Relaxed structures: HfSc17Ge6N6

A second Hf atom was put on Sc sites at different distances from the first, in Hf-doped Sc3GeN. All runs used one cell of 30 atoms, in which the atoms and the lattice relaxed.

HfSc17Ge6N6 (Amm2), relaxed in r2SCAN:
{"group": "Amm2", "cell": {"a": 8.667, "b": 10.105, "c": 11.427}, "sites": [["Ge", "2a", 0, 0, 0.0802], ["Ge", "2b", 0.5, 0, 0.5869], ["Ge", "4d", 0, 0.1651, 0.5781], ["Ge", "4e", 0.5, 0.1646, 0.0871], ["Hf", "2a", 0, 0, 0.3806], ["N", "4c", 0.2485, 0, 0.3338], ["N", "8f", 0.2502, 0.1658, 0.8329], ["Sc", "2b", 0.5, 0, 0.288], ["Sc", "4c", 0.2038, 0, 0.7084], ["Sc", "4c", 0.2956, 0, 0.9575], ["Sc", "4d", 0, 0.1693, 0.8796], ["Sc", "4e", 0.5, 0.1678, 0.7863], ["Sc", "8f", 0.2032, 0.1672, 0.2095], ["Sc", "8f", 0.2974, 0.1678, 0.4582]]}

HfSc17Ge6N6 (Amm2), relaxed in PBEsol:
{"group": "Amm2", "cell": {"a": 8.637, "b": 9.979, "c": 11.291}, "sites": [["Ge", "2a", 0, 0, 0.0814], ["Ge", "2b", 0.5, 0, 0.5866], ["Ge", "4d", 0, 0.1649, 0.5786], ["Ge", "4e", 0.5, 0.1652, 0.0866], ["Hf", "2a", 0, 0, 0.3791], ["N", "4c", 0.2493, 0, 0.3334], ["N", "8f", 0.2502, 0.1658, 0.8331], ["Sc", "2b", 0.5, 0, 0.288], ["Sc", "4c", 0.2058, 0, 0.7075], ["Sc", "4c", 0.2934, 0, 0.9587], ["Sc", "4d", 0, 0.1695, 0.8792], ["Sc", "4e", 0.5, 0.1673, 0.7871], ["Sc", "8f", 0.2051, 0.1675, 0.2084], ["Sc", "8f", 0.2951, 0.1675, 0.4591]]}

HfSc17Ge6N6 (Amm2), relaxed in r2SCAN+D3(BJ)-ATM:
{"group": "Amm2", "cell": {"a": 8.642, "b": 10.07, "c": 11.375}, "sites": [["Ge", "2a", 0, 0, 0.0805], ["Ge", "2b", 0.5, 0, 0.5869], ["Ge", "4d", 0, 0.165, 0.5783], ["Ge", "4e", 0.5, 0.1649, 0.087], ["Hf", "2a", 0, 0, 0.3804], ["N", "4c", 0.2487, 0, 0.3336], ["N", "8f", 0.2502, 0.1657, 0.833], ["Sc", "2b", 0.5, 0, 0.2876], ["Sc", "4c", 0.2039, 0, 0.7081], ["Sc", "4c", 0.2955, 0, 0.958], ["Sc", "4d", 0, 0.1694, 0.8797], ["Sc", "4e", 0.5, 0.1676, 0.7864], ["Sc", "8f", 0.2033, 0.1673, 0.2091], ["Sc", "8f", 0.2972, 0.1677, 0.4585]]}

HfSc8Ge3N3 (P1), close pair, relaxed in r2SCAN:
30
Lattice="5.0489 5.6995 0.0037 -5.0477 5.6985 0.0021 0.0014 0.0045 8.6664" pbc="T T T"
N 1.703 5.674 0.012
N -0.017 11.367 0.01
Sc -3.369 4.265 0.396
Sc -0.003 4.278 0.401
Hf 3.371 4.286 0.413
Sc -0.031 0.537 2.172
Ge -1.698 2.803 2.169
Ge 1.676 2.822 2.165
Sc -1.659 6.234 2.163
Hf 1.694 6.238 2.173
Ge 0.017 8.493 2.163
Sc -3.367 4.284 3.94
Sc -0.005 4.295 3.938
Sc 3.376 4.286 3.915
N -5.036 5.702 4.329
N -1.691 5.709 4.339
N 1.685 5.708 4.315
Sc -3.361 7.131 4.738
Sc -0.01 7.137 4.75
Sc 3.378 7.13 4.736
Ge 0.008 2.884 6.497
Sc -1.673 5.169 6.507
Sc 1.693 5.172 6.495
Ge -1.698 8.602 6.54
Ge 1.697 8.585 6.498
Sc -0.013 10.857 6.498
Sc -3.366 7.121 8.287
Sc -0.001 7.128 8.272
Sc 3.376 7.145 8.257
N -1.688 5.689 8.666

HfSc8Ge3N3 (P1), close pair, relaxed in PBEsol:
30
Lattice="4.9906 5.635 0.0036 -4.9897 5.6342 0.0026 0.0008 0.0047 8.6355" pbc="T T T"
N 1.679 5.612 0.006
N -0.011 11.245 0.008
Sc -3.328 4.208 0.38
Sc -0.008 4.219 0.385
Hf 3.335 4.226 0.397
Sc -0.033 0.525 2.165
Ge -1.68 2.779 2.161
Ge 1.654 2.802 2.157
Sc -1.639 6.16 2.158
Hf 1.676 6.151 2.167
Ge 0.02 8.403 2.156
Sc -3.328 4.225 3.94
Sc -0.008 4.236 3.938
Sc 3.339 4.227 3.916
N -4.98 5.639 4.316
N -1.672 5.644 4.324
N 1.666 5.641 4.308
Sc -3.323 7.061 4.703
Sc -0.008 7.066 4.715
Sc 3.338 7.06 4.703
Ge 0.005 2.847 6.475
Sc -1.657 5.116 6.482
Sc 1.672 5.119 6.471
Ge -1.675 8.497 6.514
Ge 1.675 8.483 6.476
Sc -0.009 10.742 6.474
Sc 3.336 7.073 8.248
Sc -3.329 7.05 8.274
Sc 0 7.055 8.26
N -1.67 5.627 8.635

HfSc8Ge3N3 (Cm), middle pair, relaxed in r2SCAN:
{"group": "Cm", "cell": {"a": 11.394, "b": 10.098, "c": 8.666, "beta": 90.08}, "sites": [["Ge", "2a", 0.4151, 0, 0.7501], ["Ge", "2a", 0.421, 0.5, 0.246], ["Ge", "4b", 0.4117, 0.3332, 0.7506], ["Ge", "4b", 0.4195, 0.1637, 0.2507], ["Hf", "2a", 0.041, 0, 0.9533], ["Hf", "2a", 0.2149, 0.5, 0.7508], ["N", "2a", 0.1663, 0.5, 0.9987], ["N", "2a", 0.1679, 0.5, 0.5012], ["N", "4b", 0.1638, 0.1632, 0.9996], ["N", "4b", 0.1667, 0.1655, 0.5006], ["Sc", "2a", 0.0413, 0, 0.5489], ["Sc", "2a", 0.1212, 0.5, 0.2495], ["Sc", "2a", 0.2913, 0, 0.4557], ["Sc", "2a", 0.2924, 0, 0.0456], ["Sc", "4b", 0.0421, 0.3326, 0.9541], ["Sc", "4b", 0.0435, 0.3327, 0.5458], ["Sc", "4b", 0.1189, 0.1671, 0.2507], ["Sc", "4b", 0.213, 0.1679, 0.7496], ["Sc", "4b", 0.2918, 0.3321, 0.046], ["Sc", "4b", 0.2928, 0.3326, 0.4524]]}

HfSc8Ge3N3 (Cm), middle pair, relaxed in PBEsol:
{"group": "Cm", "cell": {"a": 11.267, "b": 9.978, "c": 8.635, "beta": 90.08}, "sites": [["Ge", "2a", 0.416, 0, 0.7501], ["Ge", "2a", 0.4204, 0.5, 0.2463], ["Ge", "4b", 0.4123, 0.333, 0.7506], ["Ge", "4b", 0.419, 0.1639, 0.2505], ["Hf", "2a", 0.0401, 0, 0.955], ["Hf", "2a", 0.2138, 0.5, 0.7505], ["N", "2a", 0.1662, 0.5, 0.9993], ["N", "2a", 0.1677, 0.5, 0.5005], ["N", "4b", 0.1643, 0.1638, 0.9999], ["N", "4b", 0.1668, 0.1655, 0.5004], ["Sc", "2a", 0.0404, 0, 0.5468], ["Sc", "2a", 0.1217, 0.5, 0.2496], ["Sc", "2a", 0.2922, 0, 0.4576], ["Sc", "2a", 0.2932, 0, 0.0434], ["Sc", "4b", 0.0413, 0.3327, 0.9558], ["Sc", "4b", 0.0426, 0.3327, 0.5442], ["Sc", "4b", 0.1195, 0.1668, 0.2509], ["Sc", "4b", 0.2122, 0.1679, 0.7496], ["Sc", "4b", 0.2925, 0.3319, 0.044], ["Sc", "4b", 0.2936, 0.3325, 0.4545]]}

HfSc8Ge3N3 (Cm), far pair, relaxed in r2SCAN:
{"group": "Cm", "cell": {"a": 11.402, "b": 10.096, "c": 8.665, "beta": 90.06}, "sites": [["Ge", "2a", 0.4132, 0, 0.7543], ["Ge", "2a", 0.4194, 0.5, 0.2502], ["Ge", "4b", 0.4121, 0.336, 0.7494], ["Ge", "4b", 0.4202, 0.1661, 0.2492], ["Hf", "2a", 0.2136, 0.5, 0.7503], ["Hf", "2a", 0.2912, 0, 0.0456], ["N", "2a", 0.1657, 0.5, 0.5016], ["N", "2a", 0.1678, 0.5, 0.9983], ["N", "4b", 0.1659, 0.1655, 0.4991], ["N", "4b", 0.1689, 0.1632, 0.0004], ["Sc", "2a", 0.04, 0, 0.9536], ["Sc", "2a", 0.0413, 0, 0.5453], ["Sc", "2a", 0.1202, 0.5, 0.2495], ["Sc", "2a", 0.291, 0, 0.4518], ["Sc", "4b", 0.0416, 0.3327, 0.5473], ["Sc", "4b", 0.0428, 0.3325, 0.9546], ["Sc", "4b", 0.1197, 0.1664, 0.2504], ["Sc", "4b", 0.2141, 0.1688, 0.7491], ["Sc", "4b", 0.2907, 0.3322, 0.4536], ["Sc", "4b", 0.2923, 0.3323, 0.0468]]}

HfSc8Ge3N3 (Cm), far pair, relaxed in PBEsol:
{"group": "Cm", "cell": {"a": 11.273, "b": 9.981, "c": 8.634, "beta": 90.06}, "sites": [["Ge", "2a", 0.414, 0, 0.7539], ["Ge", "2a", 0.4187, 0.5, 0.2502], ["Ge", "4b", 0.4128, 0.3359, 0.7496], ["Ge", "4b", 0.4197, 0.1664, 0.2492], ["Hf", "2a", 0.2128, 0.5, 0.7502], ["Hf", "2a", 0.2922, 0, 0.0439], ["N", "2a", 0.1657, 0.5, 0.501], ["N", "2a", 0.1676, 0.5, 0.999], ["N", "4b", 0.166, 0.1655, 0.4992], ["N", "4b", 0.1686, 0.1638, 0.0002], ["Sc", "2a", 0.0392, 0, 0.9557], ["Sc", "2a", 0.0403, 0, 0.5434], ["Sc", "2a", 0.1207, 0.5, 0.2496], ["Sc", "2a", 0.2919, 0, 0.4539], ["Sc", "4b", 0.0408, 0.3326, 0.5455], ["Sc", "4b", 0.0421, 0.3322, 0.9562], ["Sc", "4b", 0.1204, 0.166, 0.2505], ["Sc", "4b", 0.2133, 0.169, 0.7491], ["Sc", "4b", 0.2917, 0.3324, 0.4555], ["Sc", "4b", 0.2931, 0.3324, 0.0447]]}

HfSc8Ge3N3 (Cm), far pair, relaxed in r2SCAN+D3(BJ)-ATM:
{"group": "Cm", "cell": {"a": 11.351, "b": 10.063, "c": 8.644, "beta": 90.07}, "sites": [["Ge", "2a", 0.4132, 0, 0.7541], ["Ge", "2a", 0.4192, 0.5, 0.2502], ["Ge", "4b", 0.4123, 0.3358, 0.7494], ["Ge", "4b", 0.4202, 0.1661, 0.2494], ["Hf", "2a", 0.2137, 0.5, 0.7503], ["Hf", "2a", 0.2916, 0, 0.0454], ["N", "2a", 0.1658, 0.5, 0.5015], ["N", "2a", 0.1678, 0.5, 0.9985], ["N", "4b", 0.1659, 0.1654, 0.4991], ["N", "4b", 0.1688, 0.1633, 0.0004], ["Sc", "2a", 0.0396, 0, 0.9538], ["Sc", "2a", 0.0408, 0, 0.545], ["Sc", "2a", 0.1205, 0.5, 0.2494], ["Sc", "2a", 0.2913, 0, 0.4521], ["Sc", "4b", 0.0413, 0.3328, 0.5471], ["Sc", "4b", 0.0425, 0.3325, 0.9548], ["Sc", "4b", 0.1198, 0.1664, 0.2504], ["Sc", "4b", 0.2138, 0.1688, 0.7491], ["Sc", "4b", 0.2911, 0.3322, 0.4538], ["Sc", "4b", 0.2926, 0.3322, 0.0465]]}
